Relaxed structures from a DFT study of Ta on Al's site in Al2O3 (R-3c)

They can include metastable forms and reference structures, such as a clean host or a free molecule. Learned potentials proposed many of the starting structures, and made any amorphous part.

A periodic cell (Al31O48Ta, charge -2, net moment 2 μB), relaxed in DD-RSH-CAM:
80
Lattice="-4.7595 -8.2436 0 -9.5189 0 0 -4.7595 -2.7479 -8.6638" pbc="T T T"
Al -14.278 -8.244 -8.446
Al -9.525 -8.185 -8.447
Al -7.187 -4.157 -8.447
Al -11.845 -4.146 -8.447
O -13.435 -9.58 -7.598
O -8.409 -9.33 -7.605
O -15.855 -8.305 -7.598
O -11.182 -8.348 -7.594
O -13.543 -6.846 -7.598
O -8.777 -6.717 -7.611
O -10.948 -5.527 -7.612
O -6.215 -5.51 -7.595
O -13.395 -4.54 -7.607
O -8.83 -4.241 -7.611
O -11.159 -2.627 -7.595
O -6.75 -2.616 -7.607
Ta -4.759 -2.747 -6.933
Al -11.905 -6.878 -6.748
Al -7.128 -6.871 -6.748
Al -9.523 -2.738 -6.748
Al -9.519 -5.496 -6.294
Al -16.622 -9.577 -6.247
Al -11.952 -9.606 -6.247
Al -14.261 -5.548 -6.247
O -14.996 -9.738 -5.427
O -10.317 -9.669 -5.371
O -12.626 -8.119 -5.427
O -7.887 -8.101 -5.444
O -15.213 -6.876 -5.427
O -10.433 -6.86 -5.441
O -12.59 -5.608 -5.445
O -7.879 -5.607 -5.442
O -5.507 -4.101 -5.374
O -10.244 -4.022 -5.442
O -8.079 -2.78 -5.445
O -12.732 -2.719 -5.373
Al -9.53 -8.227 -4.585
Al -11.878 -4.12 -4.585
Al -7.147 -4.141 -4.585
Al -14.278 -8.243 -4.395
Al -11.908 -6.861 -4.123
Al -7.142 -6.882 -4.123
Al -9.506 -2.744 -4.122
Al -4.759 -2.747 -4.135
O -6.299 -8.251 -3.36
O -13.515 -6.905 -3.36
O -8.742 -1.329 -3.36
O -10.973 -8.226 -3.258
O -8.806 -6.972 -3.279
O -11.155 -5.373 -3.279
O -6.428 -5.389 -3.258
O -8.596 -4.141 -3.279
O -3.83 -4.115 -3.275
O -11.155 -2.871 -3.257
O -6.407 -2.868 -3.275
O -4.039 -1.259 -3.275
Al -4.742 -5.561 -2.467
Al -7.204 -1.357 -2.467
Al -2.331 -1.325 -2.467
Al -9.519 -5.496 -2.432
Al -9.531 -8.262 -1.966
Al -11.909 -4.103 -1.967
Al -7.118 -4.123 -1.967
O -12.516 -8.35 -1.104
O -7.885 -8.355 -1.143
O -10.235 -6.754 -1.112
O -5.55 -6.668 -1.104
O -12.811 -5.483 -1.143
O -8.073 -5.488 -1.112
O -10.249 -4.249 -1.112
O -5.481 -4.218 -1.104
O -7.862 -2.653 -1.144
O -3.126 -2.641 -1.103
O -10.49 -1.472 -1.102
O -5.67 -1.389 -1.104
Al -14.277 -8.244 -0.794
Al -4.759 -2.749 -0.272
Al -7.218 -6.858 -0.234
Al -11.848 -6.808 -0.233
Al -9.49 -2.824 -0.234

A periodic cell (Al31O48Ta, charge -3, net moment 1 μB), relaxed in DD-RSH-CAM:
80
Lattice="-4.7595 -8.2436 0 -9.5189 0 0 -4.7595 -2.7479 -8.6638" pbc="T T T"
Al -9.529 -8.152 -8.465
Al -7.189 -4.178 -8.46
Al -14.269 -8.305 -8.448
Al -12.064 -4.004 -8.164
O -6.647 -2.638 -7.674
O -13.356 -9.607 -7.609
O -8.442 -9.303 -7.627
O -11.151 -8.356 -7.595
O -15.864 -8.306 -7.61
O -13.536 -6.964 -7.591
O -8.825 -6.693 -7.607
O -6.309 -5.563 -7.611
O -11.003 -5.461 -7.578
O -8.825 -4.231 -7.61
O -11.003 -2.524 -7.617
O -13.586 -4.766 -7.451
Ta -4.606 -2.832 -6.975
Al -11.917 -6.894 -6.754
Al -7.172 -6.896 -6.765
Al -9.453 -2.721 -6.743
Al -16.585 -9.606 -6.286
Al -11.87 -9.631 -6.28
Al -9.524 -5.488 -6.292
Al -14.295 -5.619 -6.123
O -7.879 -8.119 -5.461
O -10.417 -6.867 -5.454
O -8.03 -2.788 -5.459
O -14.955 -9.733 -5.414
O -10.246 -9.718 -5.406
O -12.59 -8.153 -5.428
O -15.237 -6.923 -5.411
O -12.57 -5.635 -5.411
O -7.879 -5.611 -5.428
O -10.219 -4.015 -5.422
O -5.492 -4.108 -5.345
O -12.665 -2.723 -5.33
Al -9.513 -8.246 -4.606
Al -11.854 -4.136 -4.56
Al -7.132 -4.143 -4.565
Al -14.26 -8.271 -4.383
Al -11.89 -6.881 -4.126
Al -7.137 -6.894 -4.12
Al -9.493 -2.74 -4.112
Al -4.741 -2.749 -4.139
O -6.287 -8.26 -3.353
O -13.533 -6.881 -3.421
O -10.923 -8.235 -3.318
O -8.788 -6.969 -3.291
O -11.144 -5.381 -3.278
O -8.585 -4.131 -3.271
O -3.825 -4.116 -3.269
O -6.404 -2.862 -3.258
O -8.72 -1.337 -3.347
O -4.015 -1.262 -3.289
O -6.419 -5.395 -3.249
O -11.137 -2.875 -3.234
Al -4.736 -5.574 -2.467
Al -2.329 -1.323 -2.456
Al -9.508 -5.497 -2.429
Al -7.18 -1.315 -2.402
Al -9.527 -8.259 -1.985
Al -11.917 -4.083 -1.953
Al -7.136 -4.079 -1.94
O -12.496 -8.12 -1.373
O -7.888 -8.347 -1.165
O -10.208 -6.737 -1.131
O -5.505 -6.697 -1.087
O -8.05 -5.493 -1.129
O -12.824 -5.437 -1.147
O -10.255 -4.261 -1.119
O -5.515 -4.196 -1.083
O -7.914 -2.604 -1.098
O -3.164 -2.627 -1.111
O -10.511 -1.475 -1.091
O -5.69 -1.345 -1.146
Al -14.171 -8.294 -0.826
Al -7.182 -6.877 -0.263
Al -11.859 -6.809 -0.271
Al -4.837 -2.678 -0.275
Al -9.536 -2.873 -0.189

A periodic cell (Al31O48Ta, charge -4), relaxed in DD-RSH-CAM:
80
Lattice="-4.7595 -8.2436 0 -9.5189 0 0 -4.7595 -2.7479 -8.6638" pbc="T T T"
Al -14.326 -8.259 -8.439
Al -9.553 -8.24 -8.414
Al -11.905 -4.16 -8.419
O -11.366 -10.537 -7.773
O -11.25 -8.17 -7.789
Al -6.852 -4.047 -7.807
O -13.502 -9.572 -7.566
O -8.566 -9.569 -7.604
O -15.947 -8.406 -7.591
O -13.522 -6.857 -7.585
O -8.782 -6.752 -7.579
O -6.186 -5.749 -7.639
O -10.909 -5.465 -7.602
O -13.47 -4.456 -7.591
O -11.185 -2.665 -7.609
O -8.743 -4.208 -7.548
Al -11.832 -6.854 -6.776
Al -7.147 -6.96 -6.726
Al -9.573 -2.711 -6.72
Ta -5.02 -2.873 -6.434
Al -16.707 -9.662 -6.256
Al -11.949 -9.596 -6.293
Al -14.211 -5.701 -6.295
Al -9.479 -5.468 -6.258
O -10.333 -9.175 -5.747
O -15.085 -9.738 -5.397
O -12.671 -8.136 -5.405
O -7.861 -8.13 -5.414
O -15.214 -7.017 -5.426
O -10.417 -6.774 -5.408
O -12.542 -5.692 -5.443
O -7.812 -5.6 -5.445
O -10.244 -4.039 -5.404
O -12.625 -2.828 -5.402
O -8.249 -2.658 -5.389
Al -6.887 -3.898 -5.178
O -5.212 -4.585 -5.109
Al -9.513 -8.197 -4.617
Al -11.88 -4.176 -4.564
Al -14.31 -8.309 -4.55
Al -11.916 -6.899 -4.13
Al -7.116 -6.82 -4.08
Al -9.534 -2.799 -4.055
Al -4.788 -2.824 -3.958
O -13.547 -7.001 -3.251
O -8.831 -6.956 -3.316
O -11.187 -5.406 -3.259
O -4.066 -1.252 -3.267
O -6.217 -8.265 -3.217
O -11.01 -8.245 -3.244
O -3.779 -4.152 -3.193
O -8.687 -4.123 -3.184
O -11.15 -2.865 -3.182
O -6.438 -2.867 -3.164
O -8.811 -1.273 -3.221
O -6.427 -5.499 -3.095
Al -9.551 -5.491 -2.421
Al -4.761 -5.513 -2.394
Al -7.155 -1.397 -2.384
Al -2.419 -1.362 -2.261
Al -7.168 -4.151 -2.058
Al -9.554 -8.232 -1.975
Al -14.305 -8.261 -1.901
Al -11.914 -4.11 -1.917
O -7.937 -8.246 -1.236
O -12.647 -8.383 -1.072
O -10.306 -6.767 -1.117
O -5.451 -6.751 -1.098
O -12.812 -5.505 -1.088
O -8.146 -5.49 -1.133
O -10.276 -4.264 -1.075
O -5.456 -4.213 -1.118
O -7.871 -2.665 -1.097
O -3.152 -2.663 -1.146
O -5.688 -1.359 -1.081
O -10.443 -1.363 -1.008
Al -7.194 -6.807 -0.385
Al -4.705 -2.728 -0.259
Al -11.941 -6.88 -0.221
Al -9.513 -2.78 -0.241
